Relaxed structures: KCoF3

In KCoF3, every Co atom was replaced by Mn, Fe or Cd. Each began in the structure of KCoF3, and the atoms and the lattice relaxed within its symmetry.

KMnF3 (P4/mmm), spin-polarized, relaxed in r2SCAN (VASP) (doubtful):
{"group": "P4/mmm", "cell": {"a": 4.185, "c": 4.179}, "sites": [["F", "1c", 0.5, 0.5, 0], ["F", "2e", 0, 0.5, 0.5], ["K", "1a", 0, 0, 0], ["Mn", "1d", 0.5, 0.5, 0.5]]}

KFeF3 (P4/mmm), spin-polarized, relaxed in r2SCAN (VASP) (doubtful):
{"group": "P4/mmm", "cell": {"a": 4.074, "c": 4.121}, "sites": [["F", "1c", 0.5, 0.5, 0], ["F", "2e", 0, 0.5, 0.5], ["Fe", "1d", 0.5, 0.5, 0.5], ["K", "1a", 0, 0, 0]]}

KCdF3 (P4/mmm), held on the lattice of KCoF3, relaxed in r2SCAN (VASP) (doubtful):
{"group": "P4/mmm", "cell": {"a": 4.019, "c": 4.061}, "sites": [["Cd", "1d", 0.5, 0.5, 0.5], ["F", "1c", 0.5, 0.5, 0], ["F", "2e", 0, 0.5, 0.5], ["K", "1a", 0, 0, 0]]}
